Relaxed structures: FeGa3

In FeGa3, one Ga atom in 24 (3-fold site) was replaced by Ni or Te. All runs used one cell of 32 atoms, in which the atoms and the lattice relaxed.

Ni substituting for Ga (3-fold site) in FeGa3 (P42/mnm), 1 in 24, spin-polarized, relaxed in r2SCAN (doubtful):
32
Lattice="-6.0928 6.0928 0 -6.1797 -6.1797 -0.0543 -0.0152 -6.108 6.5901" pbc="T T T"
Fe -7.086 -0.994 0.048
Fe -5.157 0.936 0.043
Ga -5.986 -3.111 0.118
Ga -9.204 0.107 0.118
Ga -2.301 -2.301 1.448
Ga -7.156 -5.21 1.523
Ga -11.303 -1.063 1.523
Ni -4.081 -4.081 1.56
Ga -5.148 -1.005 1.6
Ga -7.097 0.945 1.6
Ga -8.233 -2.141 1.759
Ga -3.995 2.097 1.791
Ga -3.299 -5.994 3.095
Ga -5.994 -3.299 3.095
Ga -6.222 -9.141 3.255
Ga -9.141 -6.222 3.255
Fe -8.229 -4.092 3.274
Fe -2.202 -3.877 3.325
Fe -3.877 -2.202 3.325
Fe -10.185 -2.136 3.274
Ga -8.199 -2.106 4.724
Ga -10.183 -4.09 4.81
Ga -1.035 -5.112 4.925
Ga -4.054 -4.054 4.916
Ga -5.112 -1.035 4.925
Ga -8.241 -8.241 4.96
Ga -5.196 -7.122 5.069
Ga -7.122 -5.196 5.069
Fe -11.499 -5.406 6.439
Fe -7.016 -0.923 6.525
Ga -3.087 -6.142 6.565
Ga -6.142 -3.087 6.565

Ni substituting for Ga (3-fold site) in FeGa3 (P42/mnm), 1 in 24, spin-polarized, relaxed in PBEsol (doubtful):
32
Lattice="-6.0816 6.0816 0 -6.1607 -6.1607 -0.0332 -0.0222 -6.1038 6.5001" pbc="T T T"
Ga -6.02 -3.088 0.091
Fe -7.05 -0.968 0.066
Ga -9.17 0.062 0.091
Fe -5.172 0.909 0.063
Ga -2.296 -2.296 1.443
Ga -7.115 -5.227 1.461
Ni -4.075 -4.075 1.547
Ga -11.308 -1.033 1.461
Ga -5.123 -0.999 1.621
Ga -7.081 0.958 1.621
Ga -8.216 -2.134 1.736
Ga -3.996 2.086 1.751
Ga -3.259 -6 3.093
Ga -6 -3.259 3.093
Ga -6.21 -9.137 3.214
Ga -9.137 -6.21 3.214
Fe -8.211 -4.079 3.219
Fe -10.161 -2.129 3.219
Fe -2.217 -3.875 3.299
Fe -3.875 -2.217 3.299
Ga -8.192 -2.11 4.686
Ga -10.144 -4.062 4.758
Ga -8.225 -8.225 4.908
Ga -1.008 -5.132 4.923
Ga -4.052 -4.052 4.881
Ga -5.132 -1.008 4.923
Ga -5.186 -7.104 4.983
Ga -7.104 -5.186 4.983
Fe -11.357 -5.276 6.367
Ga -3.087 -6.127 6.484
Ga -6.127 -3.087 6.484
Fe -7.085 -1.003 6.453

Te substituting for Ga (3-fold site) in FeGa3 (P42/mnm), 1 in 24, spin-polarized, relaxed in r2SCAN (doubtful):
32
Lattice="-6.2122 6.2122 0 -6.2409 -6.2409 -0.0194 -0.0042 -6.2164 6.5135" pbc="T T T"
Fe -5.295 -5.295 -0.013
Fe -7.22 -1.008 -0.007
Fe -0.962 -0.962 0.003
Ga -3.109 -0.018 -0.003
Fe -5.246 0.967 0.004
Ga -6.23 3.103 -0.003
Te -3.819 -3.819 1.336
Ga -7.207 -5.27 1.535
Ga -11.483 -0.995 1.535
Ga -5.305 -0.967 1.559
Ga -7.18 0.908 1.559
Ga -4.042 2.17 1.696
Ga -8.35 -2.138 1.772
Ga -1.953 -1.953 1.863
Ga -3.152 0.018 3.25
Ga -6.194 3.06 3.25
Ga -3.123 -6.237 3.319
Fe -8.36 -4.107 3.258
Fe -2.134 -4.099 3.27
Ga -6.237 -3.123 3.319
Fe -10.319 -2.148 3.258
Fe -4.099 -2.134 3.27
Ga -10.347 -4.135 4.725
Ga -8.404 -8.404 4.781
Ga -4.092 -4.092 4.8
Ga -0.973 -5.303 4.944
Ga -8.418 -2.205 4.879
Ga -5.303 -0.973 4.944
Ga -5.272 -7.222 4.996
Ga -7.222 -5.272 4.996
Ga -6.411 -9.395 6.403
Ga -9.395 -6.411 6.403

Te substituting for Ga (3-fold site) in FeGa3 (P42/mnm), 1 in 24, spin-polarized, relaxed in PBEsol:
32
Lattice="-6.1989 6.1989 0 -6.219 -6.219 -0.0158 -0.0017 -6.2006 6.4566" pbc="T T T"
Fe -5.281 -5.281 -0.001
Fe -7.192 -0.993 -0.005
Fe -0.947 -0.947 -0.001
Ga -3.105 -0.021 -0.002
Fe -5.245 0.954 0.002
Ga -6.22 3.094 -0.002
Te -3.806 -3.806 1.319
Ga -7.186 -5.248 1.533
Ga -11.447 -0.987 1.533
Ga -5.275 -0.962 1.549
Ga -7.161 0.924 1.549
Ga -4.046 2.153 1.674
Ga -8.325 -2.126 1.752
Ga -1.939 -1.939 1.848
Fe -8.344 -4.083 3.232
Fe -2.146 -4.069 3.236
Fe -10.282 -2.145 3.232
Fe -4.069 -2.146 3.236
Ga -3.153 0.02 3.228
Ga -6.179 3.046 3.228
Ga -3.116 -6.214 3.28
Ga -6.214 -3.116 3.28
Ga -8.37 -8.37 4.748
Ga -10.323 -4.124 4.693
Ga -4.082 -4.082 4.766
Ga -5.252 -7.202 4.948
Ga -7.202 -5.252 4.948
Ga -0.972 -5.284 4.888
Ga -8.397 -2.198 4.855
Ga -5.284 -0.972 4.888
Ga -6.376 -9.36 6.359
Ga -9.36 -6.376 6.359
